Relaxed structures: LaCd

In LaCd, a fraction x of the La atoms was replaced by Y. Every composition used one cell of 6 atoms with 3 of these sites, and the atoms and the lattice relaxed.

La2YCd3 (P-3m1), relaxed in PBEsol (VASP):
{"group": "P-3m1", "cell": {"a": 5.384, "c": 6.605}, "sites": [["Cd", "1b", 0, 0, 0.5], ["Cd", "2d", "1/3", "2/3", 0.162], ["La", "2d", "1/3", "2/3", 0.6733], ["Y", "1a", 0, 0, 0]]}

LaY2Cd3 (P-3m1), relaxed in PBEsol (VASP):
{"group": "P-3m1", "cell": {"a": 5.304, "c": 6.51}, "sites": [["Cd", "1a", 0, 0, 0], ["Cd", "2d", "1/3", "2/3", 0.6703], ["La", "1b", 0, 0, 0.5], ["Y", "2d", "1/3", "2/3", 0.1565]]}
